Relaxed structures: Pb5Hf3Ti2O15

Hydrostatic pressure was applied to Pb5Hf3Ti2O15. The atoms and the lattice relaxed at each pressure.

Pb5Hf3Ti2O15 (R3m), relaxed in HSE06 (VASP):
{"group": "R3m", "cell": {"a": 5.722, "c": 35.601}, "sites": [["Hf", "3a", 0, 0, 0.397], ["Hf", "3a", 0, 0, 0.5933], ["Hf", "3a", 0, 0, 0.9955], ["O", "9b", 0.0041, 0.502, 0.5005], ["O", "9b", 0.0131, 0.5066, 0.702], ["O", "9b", 0.0143, 0.5071, 0.2998], ["O", "9b", 0.0177, 0.5088, 0.8977], ["O", "9b", 0.1674, 0.3347, 0.4365], ["Pb", "3a", 0, 0, 0.0891], ["Pb", "3a", 0, 0, 0.2826], ["Pb", "3a", 0, 0, 0.4908], ["Pb", "3a", 0, 0, 0.6855], ["Pb", "3a", 0, 0, 0.8849], ["Ti", "3a", 0, 0, 0.1924], ["Ti", "3a", 0, 0, 0.7945]]}

Pb5Hf3Ti2O15 (R3m), relaxed in PBEsol (Quantum ESPRESSO):
{"group": "R3m", "cell": {"a": 5.717, "c": 35.539}, "sites": [["Hf", "3a", 0, 0, 0.3974], ["Hf", "3a", 0, 0, 0.593], ["Hf", "3a", 0, 0, 0.9956], ["O", "9b", 0.0055, 0.5028, 0.5002], ["O", "9b", 0.0138, 0.5069, 0.702], ["O", "9b", 0.0149, 0.5074, 0.2996], ["O", "9b", 0.019, 0.5095, 0.8973], ["O", "9b", 0.1669, 0.3338, 0.4366], ["Pb", "3a", 0, 0, 0.0897], ["Pb", "3a", 0, 0, 0.2829], ["Pb", "3a", 0, 0, 0.4912], ["Pb", "3a", 0, 0, 0.6859], ["Pb", "3a", 0, 0, 0.8852], ["Ti", "3a", 0, 0, 0.1922], ["Ti", "3a", 0, 0, 0.795]]}

Pb5Hf3Ti2O15 (R3m), relaxed in r2SCAN (VASP):
{"group": "R3m", "cell": {"a": 5.733, "c": 35.586}, "sites": [["Hf", "3a", 0, 0, 0.0045], ["Hf", "3a", 0, 0, 0.4066], ["Hf", "3a", 0, 0, 0.6031], ["O", "9b", 0.0003, 0.5002, 0.8972], ["O", "9b", 0.1692, 0.3383, 0.8331], ["O", "9b", 0.173, 0.3461, 0.6316], ["O", "9b", 0.1736, 0.3472, 0.0337], ["O", "9b", 0.1753, 0.3507, 0.4357], ["Pb", "3a", 0, 0, 0.1146], ["Pb", "3a", 0, 0, 0.3137], ["Pb", "3a", 0, 0, 0.509], ["Pb", "3a", 0, 0, 0.7165], ["Pb", "3a", 0, 0, 0.9103], ["Ti", "3a", 0, 0, 0.2052], ["Ti", "3a", 0, 0, 0.8074]]}

Pb5Hf3Ti2O15 (R3m), at 5 GPa, relaxed in HSE06 (VASP):
{"group": "R3m", "cell": {"a": 5.667, "c": 35.114}, "sites": [["Hf", "3a", 0, 0, 0.3973], ["Hf", "3a", 0, 0, 0.5931], ["Hf", "3a", 0, 0, 0.9955], ["O", "9b", 0.0057, 0.5028, 0.5], ["O", "9b", 0.013, 0.5065, 0.7016], ["O", "9b", 0.0145, 0.5073, 0.2993], ["O", "9b", 0.0191, 0.5095, 0.8972], ["O", "9b", 0.1672, 0.3343, 0.4362], ["Pb", "3a", 0, 0, 0.0905], ["Pb", "3a", 0, 0, 0.2841], ["Pb", "3a", 0, 0, 0.4916], ["Pb", "3a", 0, 0, 0.6869], ["Pb", "3a", 0, 0, 0.8861], ["Ti", "3a", 0, 0, 0.1925], ["Ti", "3a", 0, 0, 0.7951]]}

Pb5Hf3Ti2O15 (R3m), at 5 GPa, relaxed in PBEsol (Quantum ESPRESSO):
{"group": "R3m", "cell": {"a": 5.663, "c": 35.055}, "sites": [["Hf", "3a", 0, 0, 0.0045], ["Hf", "3a", 0, 0, 0.4072], ["Hf", "3a", 0, 0, 0.6024], ["O", "9b", 0.0003, 0.5001, 0.897], ["O", "9b", 0.1701, 0.3402, 0.8335], ["O", "9b", 0.1735, 0.3471, 0.6317], ["O", "9b", 0.1743, 0.3486, 0.0343], ["O", "9b", 0.1769, 0.3538, 0.4365], ["Pb", "3a", 0, 0, 0.1136], ["Pb", "3a", 0, 0, 0.3127], ["Pb", "3a", 0, 0, 0.508], ["Pb", "3a", 0, 0, 0.7156], ["Pb", "3a", 0, 0, 0.909], ["Ti", "3a", 0, 0, 0.2045], ["Ti", "3a", 0, 0, 0.8077]]}

Pb5Hf3Ti2O15 (R3m), at 5 GPa, relaxed in r2SCAN (VASP):
{"group": "R3m", "cell": {"a": 5.68, "c": 35.12}, "sites": [["Hf", "3a", 0, 0, 0.3971], ["Hf", "3a", 0, 0, 0.5932], ["Hf", "3a", 0, 0, 0.9955], ["O", "9b", 0.0062, 0.5031, 0.4998], ["O", "9b", 0.0126, 0.5063, 0.7013], ["O", "9b", 0.014, 0.507, 0.2991], ["O", "9b", 0.0186, 0.5093, 0.8971], ["O", "9b", 0.1668, 0.3335, 0.4359], ["Pb", "3a", 0, 0, 0.091], ["Pb", "3a", 0, 0, 0.2849], ["Pb", "3a", 0, 0, 0.4918], ["Pb", "3a", 0, 0, 0.6876], ["Pb", "3a", 0, 0, 0.8866], ["Ti", "3a", 0, 0, 0.1927], ["Ti", "3a", 0, 0, 0.7953]]}

Pb5Hf3Ti2O15 (R3m), at 10 GPa, relaxed in HSE06 (VASP):
{"group": "R3m", "cell": {"a": 5.621, "c": 34.733}, "sites": [["Hf", "3a", 0, 0, 0.3974], ["Hf", "3a", 0, 0, 0.5929], ["Hf", "3a", 0, 0, 0.9955], ["O", "9b", 0.0066, 0.5033, 0.4997], ["O", "9b", 0.0127, 0.5064, 0.7012], ["O", "9b", 0.0146, 0.5073, 0.2989], ["O", "9b", 0.02, 0.51, 0.8968], ["O", "9b", 0.1671, 0.3342, 0.4359], ["Pb", "3a", 0, 0, 0.0915], ["Pb", "3a", 0, 0, 0.2854], ["Pb", "3a", 0, 0, 0.4922], ["Pb", "3a", 0, 0, 0.6881], ["Pb", "3a", 0, 0, 0.887], ["Ti", "3a", 0, 0, 0.1926], ["Ti", "3a", 0, 0, 0.7956]]}

Pb5Hf3Ti2O15 (R3m), at 10 GPa, relaxed in PBEsol (Quantum ESPRESSO):
{"group": "R3m", "cell": {"a": 5.617, "c": 34.666}, "sites": [["Hf", "3a", 0, 0, 0.0047], ["Hf", "3a", 0, 0, 0.4075], ["Hf", "3a", 0, 0, 0.6024], ["O", "9b", 0.0003, 0.5001, 0.8973], ["O", "9b", 0.1705, 0.3411, 0.8338], ["O", "9b", 0.1735, 0.347, 0.6321], ["O", "9b", 0.1745, 0.3489, 0.0347], ["O", "9b", 0.1775, 0.3549, 0.4368], ["Pb", "3a", 0, 0, 0.1126], ["Pb", "3a", 0, 0, 0.3115], ["Pb", "3a", 0, 0, 0.5075], ["Pb", "3a", 0, 0, 0.7143], ["Pb", "3a", 0, 0, 0.9081], ["Ti", "3a", 0, 0, 0.2042], ["Ti", "3a", 0, 0, 0.8078]]}

Pb5Hf3Ti2O15 (R3m), at 10 GPa, relaxed in r2SCAN (VASP):
{"group": "R3m", "cell": {"a": 5.634, "c": 34.745}, "sites": [["Hf", "3a", 0, 0, 0.3973], ["Hf", "3a", 0, 0, 0.593], ["Hf", "3a", 0, 0, 0.9954], ["O", "9b", 0.0069, 0.5035, 0.4995], ["O", "9b", 0.0123, 0.5062, 0.701], ["O", "9b", 0.0141, 0.5071, 0.2987], ["O", "9b", 0.0195, 0.5097, 0.8968], ["O", "9b", 0.1668, 0.3336, 0.4356], ["Pb", "3a", 0, 0, 0.092], ["Pb", "3a", 0, 0, 0.2861], ["Pb", "3a", 0, 0, 0.4924], ["Pb", "3a", 0, 0, 0.6888], ["Pb", "3a", 0, 0, 0.8875], ["Ti", "3a", 0, 0, 0.1928], ["Ti", "3a", 0, 0, 0.7957]]}

Pb5Hf3Ti2O15 (R3m), at 15 GPa, relaxed in HSE06 (VASP):
{"group": "R3m", "cell": {"a": 5.58, "c": 34.409}, "sites": [["Hf", "3a", 0, 0, 0.3975], ["Hf", "3a", 0, 0, 0.5927], ["Hf", "3a", 0, 0, 0.9953], ["O", "9b", 0.0072, 0.5036, 0.4994], ["O", "9b", 0.0125, 0.5063, 0.7009], ["O", "9b", 0.0148, 0.5074, 0.2985], ["O", "9b", 0.0208, 0.5104, 0.8965], ["O", "9b", 0.1672, 0.3343, 0.4357], ["Pb", "3a", 0, 0, 0.0923], ["Pb", "3a", 0, 0, 0.2865], ["Pb", "3a", 0, 0, 0.4926], ["Pb", "3a", 0, 0, 0.6891], ["Pb", "3a", 0, 0, 0.8879], ["Ti", "3a", 0, 0, 0.1926], ["Ti", "3a", 0, 0, 0.7959]]}

Pb5Hf3Ti2O15 (R3m), at 15 GPa, relaxed in PBEsol (Quantum ESPRESSO):
{"group": "R3m", "cell": {"a": 5.576, "c": 34.337}, "sites": [["Hf", "3a", 0, 0, 0.0049], ["Hf", "3a", 0, 0, 0.4078], ["Hf", "3a", 0, 0, 0.6024], ["O", "9b", 0.0003, 0.5002, 0.8975], ["O", "9b", 0.1709, 0.3417, 0.834], ["O", "9b", 0.1735, 0.347, 0.6324], ["O", "9b", 0.1747, 0.3494, 0.0349], ["O", "9b", 0.178, 0.3559, 0.4371], ["Pb", "3a", 0, 0, 0.1118], ["Pb", "3a", 0, 0, 0.3106], ["Pb", "3a", 0, 0, 0.507], ["Pb", "3a", 0, 0, 0.7133], ["Pb", "3a", 0, 0, 0.9074], ["Ti", "3a", 0, 0, 0.204], ["Ti", "3a", 0, 0, 0.8079]]}

Pb5Hf3Ti2O15 (R3m), at 15 GPa, relaxed in r2SCAN (VASP):
{"group": "R3m", "cell": {"a": 5.593, "c": 34.427}, "sites": [["Hf", "3a", 0, 0, 0.3973], ["Hf", "3a", 0, 0, 0.5928], ["Hf", "3a", 0, 0, 0.9953], ["O", "9b", 0.0074, 0.5037, 0.4992], ["O", "9b", 0.0121, 0.506, 0.7007], ["O", "9b", 0.0143, 0.5071, 0.2984], ["O", "9b", 0.0202, 0.5101, 0.8965], ["O", "9b", 0.1669, 0.3339, 0.4354], ["Pb", "3a", 0, 0, 0.0928], ["Pb", "3a", 0, 0, 0.2872], ["Pb", "3a", 0, 0, 0.4928], ["Pb", "3a", 0, 0, 0.6897], ["Pb", "3a", 0, 0, 0.8884], ["Ti", "3a", 0, 0, 0.1928], ["Ti", "3a", 0, 0, 0.7959]]}
